Relaxed structures: Zr6C3O2

One point defect at a time was put into Zr6C3O2: C vacancy (site 1 of 2); O vacancy; Zr vacancy (site 2 of 2). The perfect cell has 33 atoms. Its lattice was held, and the atoms relaxed.

A neutral C vacancy (site 1 of 2) in Zr6C3O2 (C2/m), 33-atom cell, relaxed in r2SCAN:
{"group": "C2/m", "cell": {"a": 10.901, "b": 9.885, "c": 9.321, "beta": 115.1}, "sites": [["C", "4g", 0, 0.3333, 0], ["C", "4i", 0.166, 0.5, 0.3334], ["C", "8j", 0.167, 0.1661, 0.3317], ["O", "4h", 0, 0.3366, 0.5], ["O", "8j", 0.1681, 0.1677, 0.8317], ["Zr", "4i", 0.0015, 0, 0.2458], ["Zr", "4i", 0.1625, 0.5, 0.0885], ["Zr", "4i", 0.1729, 0.5, 0.5785], ["Zr", "8j", 0.0069, 0.3279, 0.2504], ["Zr", "8j", 0.1657, 0.175, 0.0828], ["Zr", "8j", 0.1719, 0.171, 0.5832]]}

A neutral C vacancy (site 1 of 2) in Zr6C3O2 (C2/m), 33-atom cell, relaxed in PBEsol:
{"group": "C2/m", "cell": {"a": 10.812, "b": 9.793, "c": 9.242, "beta": 115.09}, "sites": [["C", "4g", 0, 0.333, 0], ["C", "4i", 0.166, 0.5, 0.3335], ["C", "8j", 0.1667, 0.166, 0.3315], ["O", "4h", 0, 0.336, 0.5], ["O", "8j", 0.1679, 0.1669, 0.8324], ["Zr", "4i", 0.0017, 0, 0.246], ["Zr", "4i", 0.1631, 0.5, 0.0894], ["Zr", "4i", 0.1719, 0.5, 0.5778], ["Zr", "8j", 0.0062, 0.3278, 0.251], ["Zr", "8j", 0.1663, 0.1759, 0.0828], ["Zr", "8j", 0.1715, 0.1712, 0.5836]]}

A neutral O vacancy in Zr6C3O2 (C2/m), 33-atom cell, relaxed in r2SCAN:
32
Lattice="0.9531 -4.9423 5.3664 0.9531 4.9423 5.3664 -7.6186 0 5.3694" pbc="T T T"
O -0.975 -1.626 2.68
O -0.954 1.64 2.684
Zr -0.005 -3.254 4.08
Zr -2.836 -1.681 4.082
Zr -5.741 -0.031 4.118
Zr -0.033 -0.004 4.114
Zr -2.847 1.688 4.086
Zr 0.028 3.256 4.076
C -1.904 -3.279 5.367
C -4.764 -1.647 5.373
C -1.904 0.003 5.367
C -4.754 1.649 5.372
C 0.946 1.649 5.363
C -1.904 3.289 5.367
Zr -3.775 -0.004 6.621
Zr -0.962 1.688 6.648
Zr -0.972 -1.681 6.653
O -2.834 -1.626 8.055
O -2.854 1.64 8.05
O -5.713 3.273 8.052
Zr -4.71 -1.658 9.446
Zr -1.953 -0.001 9.485
Zr -4.742 1.687 9.473
C -6.662 -1.647 10.731
C -3.801 -0.007 10.744
C 1.899 -0.007 10.723
Zr -5.732 -3.255 11.998
Zr -2.884 -1.686 12.025
Zr -5.685 -0.031 11.987
Zr 0.051 -0.001 11.983
Zr -2.85 1.688 12.021
Zr -5.764 3.284 12.024

A neutral O vacancy in Zr6C3O2 (C2/m), 33-atom cell, relaxed in PBEsol:
32
Lattice="0.9461 -4.8967 5.3225 0.9461 4.8967 5.3225 -7.5549 0 5.3241" pbc="T T T"
O -0.954 -1.619 2.659
O -0.945 1.625 2.661
Zr -0.006 -3.224 4.045
Zr -2.81 -1.667 4.038
Zr -2.818 1.678 4.044
Zr 0.031 3.221 4.035
Zr -5.693 -0.031 4.079
Zr -0.041 -0.003 4.074
C -1.888 -3.249 5.323
C -4.725 -1.632 5.331
C -1.888 0.003 5.323
C -4.717 1.633 5.321
C 0.942 1.633 5.325
C -1.888 3.262 5.323
Zr -3.769 -3.224 6.601
Zr -0.966 -1.667 6.608
Zr -3.734 -0.003 6.572
Zr -0.957 1.678 6.602
O -2.821 -1.619 7.987
O -2.83 1.625 7.985
O -5.665 3.255 7.985
Zr -4.671 -1.643 9.364
Zr -1.938 -0.003 9.398
Zr -4.701 1.674 9.383
C -6.605 -1.632 10.639
C 1.888 -0.007 10.635
C -3.771 -0.007 10.656
Zr -5.683 -3.223 11.909
Zr -2.86 -1.676 11.933
Zr -5.637 -0.031 11.891
Zr 0.055 -0.003 11.893
Zr -5.713 3.253 11.929

A neutral Zr vacancy (site 2 of 2) in Zr6C3O2 (C2/m), 33-atom cell, relaxed in r2SCAN:
32
Lattice="0.9531 -4.9423 5.3664 0.9531 4.9423 5.3664 -7.6186 0 5.3694" pbc="T T T"
O -0.93 -1.614 2.67
Zr 0.039 3.189 3.998
Zr 0.072 -3.242 4.127
Zr -2.811 -1.702 4.09
Zr -0.074 0.035 4.08
Zr -2.823 1.703 4.075
Zr -5.777 0.042 4.191
C 0.923 -1.592 5.314
C -1.892 -3.3 5.373
C -4.772 -1.644 5.379
C -1.899 -0.004 5.366
C -4.687 1.645 5.356
Zr -0.92 -1.707 6.641
Zr -3.773 0.018 6.612
Zr -0.971 1.698 6.638
O -0.098 -3.315 8.085
O -2.847 -1.657 8.06
O -2.888 1.633 8.054
Zr -4.755 1.708 9.446
Zr -4.77 -1.717 9.51
Zr -1.961 -0.01 9.494
C -0.946 -1.651 10.724
C 1.859 -0.078 10.668
C -6.66 1.639 10.716
C -3.812 -0.004 10.758
Zr -2.916 -1.709 12.027
Zr -5.674 -0.058 11.979
Zr 0.088 0.019 11.956
Zr -2.886 1.705 12.026
Zr -5.762 3.258 12
O -4.752 1.62 13.442
O -4.683 -1.541 13.486

A neutral Zr vacancy (site 2 of 2) in Zr6C3O2 (C2/m), 33-atom cell, relaxed in PBEsol:
32
Lattice="0.9461 -4.8967 5.3225 0.9461 4.8967 5.3225 -7.5549 0 5.3241" pbc="T T T"
O -0.926 -1.609 2.652
Zr -2.789 -1.688 4.047
Zr -0.078 0.032 4.039
Zr 0.039 3.163 3.966
Zr 0.071 -3.211 4.083
Zr -5.73 0.039 4.145
C -1.877 -3.268 5.328
C -4.73 -1.631 5.331
C 0.919 -1.583 5.278
C -1.882 -0.004 5.321
C -4.657 1.632 5.318
C -1.881 3.262 5.315
C 0.906 4.828 5.27
Zr -3.809 -3.207 6.613
Zr -0.92 -1.694 6.592
Zr -3.735 0.015 6.563
Zr -0.964 1.686 6.592
O -0.076 -3.276 8.018
O -2.823 -1.635 7.992
O -2.852 1.617 7.987
Zr -1.855 -3.207 9.358
Zr -4.723 -1.707 9.421
Zr -1.947 -0.009 9.411
Zr -4.71 1.697 9.355
C -6.605 1.623 10.627
C -3.78 -0.004 10.665
Zr -2.889 -1.695 11.936
Zr -5.619 -0.053 11.884
Zr 0.092 0.019 11.869
Zr -5.712 3.224 11.908
O -4.713 1.607 13.328
O -4.66 -1.541 13.368
